Relaxed structures: Al3PAs2

A uniaxial stress strained Al3PAs2 along [010]. Positive strain is tensile. Indices refer to the conventional cell of the ordered crystal (Imm2). On the cubic axes of the simpler crystal in which P and As aren't told apart, [010] is of the type <110>. The atoms and the rest of the lattice relaxed, so that the only stress is the imposed one.

Al3PAs2 (Imm2), -2% uniaxial strain along [010], relaxed in PBEsol (our DFT code):
{"group": "Imm2", "cell": {"a": 3.968, "b": 11.652, "c": 5.655}, "sites": [["Al", "2a", 0, 0, 0.9876], ["Al", "4d", 0, 0.3376, 0.0037], ["As", "4d", 0, 0.1659, 0.2511], ["P", "2b", 0, 0.5, 0.2528]]}

Al3PAs2 (Imm2), -2% uniaxial strain along [010], relaxed in LDA (CP2K):
{"group": "Imm2", "cell": {"a": 3.938, "b": 11.565, "c": 5.611}, "sites": [["Al", "2a", 0, 0, 0.012], ["Al", "4d", 0, 0.3375, 0.9963], ["As", "4d", 0, 0.1659, 0.749], ["P", "2b", 0, 0.5, 0.7475]]}

Al3PAs2 (Imm2), -1% uniaxial strain along [010], relaxed in PBEsol (our DFT code):
{"group": "Imm2", "cell": {"a": 3.967, "b": 11.771, "c": 5.628}, "sites": [["Al", "2a", 0, 0, 0.0116], ["Al", "4d", 0, 0.3376, 0.9955], ["As", "4d", 0, 0.1659, 0.7498], ["P", "2b", 0, 0.5, 0.748]]}

Al3PAs2 (Imm2), -1% uniaxial strain along [010], relaxed in LDA (CP2K):
{"group": "Imm2", "cell": {"a": 3.937, "b": 11.683, "c": 5.585}, "sites": [["Al", "2a", 0, 0, 0.9887], ["Al", "4d", 0, 0.3375, 0.0045], ["As", "4d", 0, 0.1659, 0.2503], ["P", "2b", 0, 0.5, 0.2518]]}

Al3PAs2 (Imm2), +1% uniaxial strain along [010], relaxed in PBEsol (our DFT code):
{"group": "Imm2", "cell": {"a": 3.965, "b": 12.008, "c": 5.572}, "sites": [["Al", "2a", 0, 0, 0.99], ["Al", "4d", 0, 0.3376, 0.0061], ["As", "4d", 0, 0.166, 0.2487], ["P", "2b", 0, 0.5, 0.2505]]}

Al3PAs2 (Imm2), +1% uniaxial strain along [010], relaxed in LDA (CP2K):
{"group": "Imm2", "cell": {"a": 3.935, "b": 11.919, "c": 5.531}, "sites": [["Al", "2a", 0, 0, 0.0097], ["Al", "4d", 0, 0.3375, 0.994], ["As", "4d", 0, 0.166, 0.7513], ["P", "2b", 0, 0.5, 0.7496]]}

Al3PAs2 (Imm2), +2% uniaxial strain along [010], relaxed in PBEsol (our DFT code):
{"group": "Imm2", "cell": {"a": 3.965, "b": 12.127, "c": 5.543}, "sites": [["Al", "2a", 0, 0, 0.0093], ["Al", "4d", 0, 0.3376, 0.9931], ["As", "4d", 0, 0.1661, 0.7521], ["P", "2b", 0, 0.5, 0.7502]]}

Al3PAs2 (Imm2), +2% uniaxial strain along [010], relaxed in r2SCAN (our DFT code):
{"group": "Imm2", "cell": {"a": 3.968, "b": 12.138, "c": 5.553}, "sites": [["Al", "2a", 0, 0, 0.0089], ["Al", "4d", 0, 0.3374, 0.9934], ["As", "4d", 0, 0.166, 0.7519], ["P", "2b", 0, 0.5, 0.7504]]}

Al3PAs2 (Imm2), +2% uniaxial strain along [010], relaxed in LDA (CP2K):
{"group": "Imm2", "cell": {"a": 3.935, "b": 12.037, "c": 5.504}, "sites": [["Al", "2a", 0, 0, 0.009], ["Al", "4d", 0, 0.3375, 0.9933], ["As", "4d", 0, 0.1661, 0.752], ["P", "2b", 0, 0.5, 0.7503]]}

Al3PAs2 (Imm2), +2% uniaxial strain along [010], other dimensions held, relaxed in PBEsol (our DFT code):
{"group": "Imm2", "cell": {"a": 3.966, "b": 12.127, "c": 5.601}, "sites": [["Al", "2a", 0, 0, 0.0093], ["Al", "4d", 0, 0.3376, 0.9932], ["As", "4d", 0, 0.166, 0.752], ["P", "2b", 0, 0.5, 0.7503]]}

Al3PAs2 (Imm2), +2% uniaxial strain along [010], other dimensions held, relaxed in LDA (CP2K):
{"group": "Imm2", "cell": {"a": 3.936, "b": 12.037, "c": 5.559}, "sites": [["Al", "2a", 0, 0, 0.009], ["Al", "4d", 0, 0.3375, 0.9934], ["As", "4d", 0, 0.1661, 0.7519], ["P", "2b", 0, 0.5, 0.7503]]}
